Computed properties of ScPb3S4 (Pm-3m)

ScPb3S4 was derived from ScS (Fm-3m) by replacing 75% of the Sc by Pb in an ordered pattern.

How was it computed?
The geometry is from PBEsol (VASP, 450 eV cutoff) under symmetry constraints. Values from the machine-learned potential PET-OMAD-S and LDA (Quantum ESPRESSO) follow a separate relaxation.

Computing times, on virtual CPUs of a shared server
Method | k-points | One run
PBEsol (VASP) | 8×8×8 | not given
LDA (Quantum ESPRESSO) | 8×8×8 | 1.9 min on 4 CPUs
PET-OMAD-S | n/a | under 1 s on 1 CPU
One run is the wall time to compute the 8-atom cell from scratch, at fixed geometry with those k-points, plus any analysis of its bands, orbitals and charges, which differs between methods.

A machine-learned potential finds that this structure, once disturbed, distorts and gains at least 50 meV per atom. The density of states is a broadened average over interpolated bands, and can be 20% or more from the value at the Fermi level itself. The orbitals' densities at the program's own Fermi level add up to more than the PBEsol density of states. Two such values in three are over 10% too low, and some by half. The formation energy's elemental references include the S8 molecule.

Where are the atoms?
{"space_group": "Pm-3m (No. 221)", "abc_angstrom": [5.755, 5.755, 5.755], "angles": [90, 90, 90], "sites": [["S", "3d", 0, 0, 0.5], ["S", "1b", 0.5, 0.5, 0.5], ["Pb", "3c", 0, 0.5, 0.5], ["Sc", "1a", 0, 0, 0]]}

What does the calculation predict?
Property | PBEsol | PET-OMAD-S | LDA
Formation energy (eV/atom) | −0.727 | −0.757 | −0.814
Volume per atom (Å³) | 23.83 | 23.71 | 23.09
Bulk modulus (GPa) | 66 | 63 | 71
Density of states within 0.4 eV of E_F (states/eV per atom) | 0.46 | n/a | 0.44
Shear modulus (GPa) | 28 | 25 | 30
Debye temperature from elasticity (K) | 232 | 221 | 239

It has no band gap in PBEsol, and the states at the Fermi level are mainly Sc d.

What is known of its stability?
At 0 K, PBEsol finds it unstable, with imaginary vibration at the zone centre (down to 81i cm⁻¹).